Relaxed structures: Ti2Sb2TeSe

Hydrostatic pressure was applied to Ti2Sb2TeSe. The atoms and the lattice relaxed at each pressure.

Ti2Sb2TeSe (Imm2), at 0.5 GPa, relaxed in r2SCAN (VASP):
{"group": "Imm2", "cell": {"a": 3.693, "b": 5.647, "c": 12.775}, "sites": [["Sb", "4d", 0, 0.2464, 0.0003], ["Se", "2b", 0, 0.5, 0.7157], ["Te", "2b", 0, 0.5, 0.2904], ["Ti", "2a", 0, 0, 0.3641], ["Ti", "2a", 0, 0, 0.6292]]}

Ti2Sb2TeSe (Imm2), at 0.5 GPa, relaxed in PBEsol (VASP):
{"group": "Imm2", "cell": {"a": 3.63, "b": 5.59, "c": 12.6}, "sites": [["Sb", "4d", 0, 0.2457, 0.0004], ["Se", "2b", 0, 0.5, 0.713], ["Te", "2b", 0, 0.5, 0.2924], ["Ti", "2a", 0, 0, 0.3647], ["Ti", "2a", 0, 0, 0.6292]]}

Ti2Sb2TeSe (Imm2), at 1 GPa, relaxed in r2SCAN (VASP):
{"group": "Imm2", "cell": {"a": 3.685, "b": 5.637, "c": 12.747}, "sites": [["Sb", "4d", 0, 0.2463, 0.0003], ["Se", "2b", 0, 0.5, 0.7153], ["Te", "2b", 0, 0.5, 0.2906], ["Ti", "2a", 0, 0, 0.3642], ["Ti", "2a", 0, 0, 0.6292]]}

Ti2Sb2TeSe (Imm2), at 1 GPa, relaxed in PBEsol (VASP):
{"group": "Imm2", "cell": {"a": 3.623, "b": 5.581, "c": 12.576}, "sites": [["Sb", "4d", 0, 0.2456, 0.0004], ["Se", "2b", 0, 0.5, 0.7128], ["Te", "2b", 0, 0.5, 0.2926], ["Ti", "2a", 0, 0, 0.3647], ["Ti", "2a", 0, 0, 0.6292]]}

Ti2Sb2TeSe (Imm2), at 1.5 GPa, relaxed in r2SCAN (VASP):
{"group": "Imm2", "cell": {"a": 3.677, "b": 5.627, "c": 12.72}, "sites": [["Sb", "4d", 0, 0.2462, 0.0003], ["Se", "2b", 0, 0.5, 0.715], ["Te", "2b", 0, 0.5, 0.2909], ["Ti", "2a", 0, 0, 0.3642], ["Ti", "2a", 0, 0, 0.6292]]}

Ti2Sb2TeSe (Imm2), at 1.5 GPa, relaxed in PBEsol (VASP):
{"group": "Imm2", "cell": {"a": 3.616, "b": 5.572, "c": 12.551}, "sites": [["Sb", "4d", 0, 0.2455, 0.0004], ["Se", "2b", 0, 0.5, 0.7125], ["Te", "2b", 0, 0.5, 0.2927], ["Ti", "2a", 0, 0, 0.3647], ["Ti", "2a", 0, 0, 0.6292]]}
